Relaxed structures from a DFT study of interstitial Fe in AlN (P63mc)

They can include metastable forms, forms that only their symmetry keeps from distorting, and reference structures, such as a clean host or a free molecule. Many lattices were held, and may come from another functional.

A supercell with the defect (36 Al, 1 Fe and 36 N atoms, charge +2), relaxed in r2SCAN:
73
Lattice="9.3154 0 0 4.6577 8.0673 0 0 0 9.952" pbc="T T T"
Al 3.115 1.799 0.038
Al 6.201 1.799 0.038
Al 4.658 4.471 0.038
Al 7.76 4.48 0.008
Al 10.872 4.48 0.008
Al 9.316 7.175 0.008
Fe 0 0 0.77
N 3.11 1.795 1.922
N 6.201 1.795 1.922
N 9.313 1.753 1.866
N 4.655 4.471 1.922
N 7.758 4.478 1.901
N 10.868 4.478 1.901
N 6.176 7.187 1.866
N 9.313 7.172 1.901
N 12.45 7.187 1.866
Al 4.658 0.901 2.518
Al 3.109 3.583 2.518
Al 6.206 3.583 2.518
Al 9.315 3.589 2.495
Al 7.766 6.273 2.495
Al 10.865 6.273 2.496
Al 1.602 0.925 2.561
Al 7.713 0.925 2.561
Al 4.658 6.217 2.561
N 1.554 0.898 4.427
N 4.66 0.907 4.409
N 7.766 0.898 4.427
N 3.115 3.584 4.409
N 6.206 3.584 4.409
N 9.318 3.574 4.38
N 4.66 6.277 4.427
N 7.754 6.283 4.38
N 10.882 6.283 4.38
Al 3.111 1.796 5.016
Al 6.204 1.796 5.016
Al 9.316 1.795 5.01
Al 4.658 4.475 5.016
Al 7.756 4.478 4.964
Al 10.875 4.478 4.964
Al 6.213 7.17 5.01
Al 9.316 7.179 4.964
Al 12.418 7.17 5.01
N 3.095 1.786 6.922
N 6.216 1.786 6.922
N 9.313 1.796 6.918
N 4.655 4.489 6.922
N 7.753 4.476 6.853
N 10.873 4.476 6.853
N 6.212 7.166 6.918
N 9.313 7.177 6.853
N 12.414 7.166 6.918
Al 9.315 3.618 7.414
Al 7.791 6.258 7.414
Al 10.84 6.258 7.414
Al 1.546 0.892 7.476
Al 4.658 0.891 7.479
Al 7.769 0.893 7.476
Al 3.101 3.588 7.479
Al 6.214 3.588 7.479
Al 4.658 6.282 7.476
N 9.318 3.682 9.311
N 7.847 6.229 9.311
N 10.788 6.229 9.311
N 1.506 0.87 9.437
N 4.66 0.894 9.383
N 7.814 0.87 9.437
N 3.103 3.59 9.383
N 6.217 3.59 9.383
N 4.66 6.333 9.437
Al 9.316 1.993 9.851
Al 6.384 7.071 9.851
Al 12.248 7.071 9.851

A supercell with the defect (96 Al, 1 Fe and 96 N atoms, charge +2), relaxed in r2SCAN:
193
Lattice="12.4205 0 0 6.2102 10.7565 0 0 0 14.928" pbc="T T T"
Al 3.118 1.8 0.032
Al 6.21 1.796 0.007
Al 9.302 1.8 0.032
Al 4.661 4.48 0.007
Al 7.76 4.48 0.007
Al 10.848 4.517 0.005
Al 13.992 4.517 0.005
Al 9.336 7.136 0.005
Al 15.505 7.136 0.005
Al 6.21 7.156 0.032
Al 12.42 7.171 -0.001
Al 10.908 9.859 0.005
Al 13.933 9.859 0.004
Fe 0 0 0.752
N 3.115 1.798 1.917
N 6.21 1.792 1.904
N 9.305 1.799 1.917
N 12.42 1.755 1.855
N 4.657 4.482 1.904
N 7.763 4.482 1.904
N 10.869 4.475 1.9
N 13.971 4.475 1.9
N 6.21 7.159 1.917
N 9.31 7.175 1.9
N 12.42 7.171 1.899
N 15.53 7.175 1.9
N 7.73 9.879 1.855
N 10.861 9.861 1.9
N 13.979 9.861 1.9
N 17.111 9.879 1.855
Al 4.67 0.898 2.508
Al 7.751 0.898 2.508
Al 3.113 3.595 2.508
Al 6.21 3.586 2.502
Al 9.308 3.596 2.508
Al 12.42 3.594 2.496
Al 4.653 6.263 2.508
Al 7.768 6.263 2.508
Al 10.872 6.277 2.501
Al 13.969 6.277 2.501
Al 9.323 8.959 2.496
Al 12.421 8.959 2.501
Al 15.519 8.96 2.496
Al 1.604 0.926 2.551
Al 10.817 0.926 2.551
Al 6.211 8.904 2.551
N 1.552 0.896 4.412
N 4.657 0.897 4.399
N 7.764 0.897 4.399
N 10.87 0.896 4.412
N 3.105 3.585 4.399
N 6.211 3.586 4.396
N 9.316 3.585 4.399
N 12.421 3.572 4.382
N 4.659 6.276 4.399
N 7.763 6.276 4.399
N 10.867 6.274 4.392
N 13.975 6.274 4.392
N 6.211 8.966 4.412
N 9.303 8.971 4.382
N 12.421 8.966 4.392
N 15.539 8.971 4.382
Al 3.114 1.798 5.006
Al 6.21 1.795 4.995
Al 9.307 1.798 5.006
Al 12.421 1.794 5.016
Al 4.659 4.481 4.995
Al 7.761 4.481 4.995
Al 10.867 4.481 4.99
Al 13.974 4.481 4.99
Al 6.21 7.161 5.006
Al 9.314 7.171 4.99
Al 12.421 7.171 4.985
Al 15.527 7.171 4.99
Al 7.764 9.859 5.016
Al 10.867 9.862 4.99
Al 13.974 9.862 4.99
Al 17.077 9.859 5.016
N 3.102 1.791 6.896
N 6.21 1.792 6.889
N 9.318 1.791 6.896
N 12.42 1.79 6.903
N 4.657 4.481 6.889
N 7.762 4.481 6.889
N 10.87 4.478 6.885
N 13.971 4.478 6.885
N 6.21 7.174 6.896
N 9.313 7.174 6.885
N 12.42 7.171 6.877
N 15.527 7.174 6.885
N 7.761 9.861 6.903
N 10.864 9.86 6.885
N 13.977 9.86 6.885
N 17.079 9.861 6.903
Al 1.554 0.897 7.495
Al 4.659 0.898 7.479
Al 7.762 0.898 7.479
Al 10.866 0.897 7.495
Al 3.107 3.586 7.479
Al 6.21 3.585 7.48
Al 9.314 3.586 7.479
Al 12.421 3.587 7.484
Al 4.658 6.273 7.479
Al 7.762 6.273 7.479
Al 10.869 6.275 7.466
Al 13.972 6.276 7.466
Al 6.21 8.962 7.495
Al 9.317 8.963 7.484
Al 12.421 8.962 7.466
Al 15.524 8.963 7.484
N 1.551 0.896 9.399
N 4.657 0.901 9.378
N 7.765 0.901 9.378
N 10.87 0.896 9.399
N 3.108 3.582 9.378
N 6.211 3.586 9.379
N 9.313 3.582 9.378
N 12.421 3.585 9.385
N 4.663 6.274 9.378
N 7.759 6.274 9.378
N 10.869 6.276 9.362
N 13.973 6.276 9.362
N 6.211 8.966 9.399
N 9.315 8.965 9.385
N 12.421 8.963 9.361
N 15.527 8.965 9.385
Al 10.861 4.487 9.947
Al 13.98 4.487 9.947
Al 9.316 7.162 9.947
Al 12.42 7.171 9.946
Al 15.525 7.162 9.947
Al 10.876 9.864 9.947
Al 13.965 9.864 9.947
Al 3.107 1.794 9.97
Al 6.21 1.795 9.962
Al 9.313 1.794 9.97
Al 12.42 1.797 9.97
Al 4.66 4.481 9.962
Al 7.761 4.481 9.962
Al 6.21 7.169 9.97
Al 7.766 9.858 9.97
Al 17.075 9.858 9.97
N 10.856 4.488 11.844
N 13.984 4.488 11.844
N 9.315 7.157 11.844
N 12.42 7.171 11.85
N 15.525 7.157 11.844
N 10.879 9.866 11.844
N 13.961 9.866 11.844
N 3.095 1.787 11.886
N 6.21 1.793 11.866
N 9.325 1.787 11.886
N 12.42 1.802 11.896
N 4.658 4.481 11.866
N 7.761 4.481 11.866
N 6.21 7.182 11.886
N 7.771 9.854 11.896
N 17.069 9.855 11.896
Al 1.548 0.893 12.442
Al 4.662 0.895 12.444
Al 7.759 0.895 12.444
Al 10.873 0.893 12.441
Al 3.106 3.59 12.444
Al 6.21 3.585 12.447
Al 9.315 3.59 12.444
Al 12.42 3.631 12.39
Al 4.654 6.272 12.444
Al 7.766 6.272 12.444
Al 10.87 6.276 12.431
Al 13.971 6.276 12.431
Al 9.355 8.941 12.39
Al 15.486 8.941 12.39
Al 6.21 8.969 12.441
Al 12.42 8.962 12.431
N 4.649 0.892 14.349
N 7.772 0.892 14.349
N 3.097 3.58 14.349
N 6.211 3.586 14.348
N 9.324 3.58 14.35
N 12.42 3.706 14.291
N 4.659 6.285 14.349
N 7.763 6.285 14.349
N 10.873 6.278 14.333
N 13.969 6.278 14.333
N 9.42 8.903 14.291
N 15.422 8.904 14.291
N 12.421 8.959 14.333
N 1.503 0.868 14.407
N 10.918 0.867 14.406
N 6.21 9.022 14.406
Al 12.42 2.008 14.821
Al 7.949 9.752 14.821
Al 16.892 9.752 14.821

A supercell with the defect (36 Al, 1 Fe and 36 N atoms, charge +2), relaxed in HSE06 with r2SCAN's correction to the forces for the k-mesh:
73
Lattice="9.3133 0 0 4.6567 8.0656 0 0 0 9.9491" pbc="T T T"
Al 3.113 1.797 0.037
Al 6.201 1.797 0.037
Al 4.657 4.472 0.037
Al 7.758 4.479 0.009
Al 10.869 4.479 0.009
Al 9.314 7.174 0.009
Fe 0 0 0.766
N 9.311 1.749 1.864
N 3.109 1.794 1.921
N 6.199 1.794 1.921
N 4.654 4.47 1.921
N 7.756 4.477 1.9
N 10.865 4.477 1.901
N 6.171 7.188 1.864
N 9.311 7.17 1.901
N 12.451 7.188 1.864
Al 4.656 0.901 2.517
Al 3.109 3.582 2.517
Al 6.204 3.582 2.517
Al 9.313 3.586 2.495
Al 7.763 6.272 2.495
Al 10.864 6.272 2.495
Al 1.603 0.925 2.561
Al 7.71 0.925 2.561
Al 4.656 6.214 2.561
N 1.554 0.898 4.427
N 4.659 0.907 4.407
N 7.764 0.898 4.427
N 3.114 3.583 4.407
N 6.204 3.583 4.407
N 9.316 3.573 4.379
N 4.659 6.276 4.427
N 7.752 6.282 4.379
N 10.88 6.282 4.379
Al 3.111 1.796 5.015
Al 6.203 1.796 5.015
Al 9.314 1.795 5.009
Al 4.657 4.474 5.015
Al 7.755 4.477 4.961
Al 10.873 4.477 4.961
Al 6.211 7.168 5.009
Al 9.314 7.177 4.961
Al 12.416 7.168 5.009
N 3.094 1.785 6.92
N 6.215 1.786 6.92
N 9.311 1.795 6.917
N 4.654 4.488 6.92
N 7.751 4.474 6.85
N 10.871 4.474 6.85
N 6.211 7.165 6.917
N 9.311 7.176 6.85
N 12.411 7.165 6.917
Al 9.313 3.618 7.41
Al 7.79 6.256 7.41
Al 10.837 6.257 7.41
Al 1.546 0.892 7.475
Al 4.657 0.891 7.476
Al 7.767 0.892 7.475
Al 3.1 3.587 7.476
Al 6.213 3.587 7.476
Al 4.656 6.28 7.475
N 9.316 3.683 9.308
N 7.847 6.228 9.308
N 10.785 6.228 9.308
N 1.502 0.868 9.437
N 4.659 0.893 9.381
N 7.817 0.868 9.437
N 3.103 3.589 9.381
N 6.216 3.59 9.381
N 4.659 6.337 9.437
Al 9.313 1.996 9.846
Al 6.385 7.068 9.846
Al 12.242 7.068 9.846

A supercell with the defect (36 Al, 1 Fe and 36 N atoms, charge +2), relaxed in PBEsol with r2SCAN's correction to the forces for the k-mesh:
73
Lattice="9.3391 0 0 4.6695 8.0879 0 0 0 9.9644" pbc="T T T"
Al 3.121 1.802 0.039
Al 6.218 1.802 0.039
Al 4.67 4.484 0.039
Al 7.778 4.491 0.008
Al 10.9 4.491 0.008
Al 9.339 7.194 0.008
Fe 0 0 0.774
N 3.118 1.8 1.927
N 6.216 1.8 1.927
N 9.337 1.754 1.863
N 4.667 4.482 1.927
N 7.777 4.489 1.905
N 10.896 4.489 1.905
N 6.188 7.208 1.863
N 9.336 7.19 1.904
N 12.485 7.208 1.862
Al 4.67 0.904 2.522
Al 3.118 3.592 2.522
Al 6.221 3.592 2.522
Al 9.339 3.595 2.495
Al 7.783 6.29 2.495
Al 10.895 6.29 2.495
Al 1.604 0.926 2.559
Al 7.736 0.926 2.558
Al 4.669 6.237 2.559
N 1.558 0.9 4.433
N 4.672 0.911 4.417
N 7.787 0.9 4.433
N 3.124 3.593 4.417
N 6.221 3.592 4.417
N 9.342 3.582 4.385
N 4.672 6.295 4.433
N 7.773 6.3 4.385
N 10.911 6.3 4.384
Al 3.118 1.8 5.022
Al 6.222 1.8 5.022
Al 9.34 1.799 5.015
Al 4.67 4.488 5.022
Al 7.776 4.49 4.965
Al 10.903 4.49 4.965
Al 6.228 7.189 5.015
Al 9.339 7.198 4.965
Al 12.451 7.189 5.015
N 3.101 1.789 6.935
N 6.233 1.789 6.935
N 9.336 1.8 6.929
N 4.667 4.502 6.935
N 7.772 4.486 6.859
N 10.901 4.486 6.859
N 6.228 7.184 6.929
N 9.336 7.196 6.859
N 12.445 7.184 6.929
Al 9.339 3.628 7.42
Al 7.811 6.273 7.42
Al 10.866 6.273 7.42
Al 1.548 0.893 7.489
Al 4.669 0.893 7.487
Al 7.791 0.893 7.489
Al 3.108 3.597 7.487
Al 6.231 3.597 7.488
Al 4.669 6.301 7.489
N 9.341 3.697 9.319
N 7.872 6.242 9.319
N 10.812 6.243 9.319
N 4.672 0.897 9.396
N 3.112 3.599 9.396
N 6.232 3.599 9.396
N 1.504 0.869 9.459
N 7.841 0.869 9.459
N 4.672 6.357 9.459
Al 9.34 2.001 9.864
Al 6.403 7.088 9.864
Al 12.276 7.088 9.863
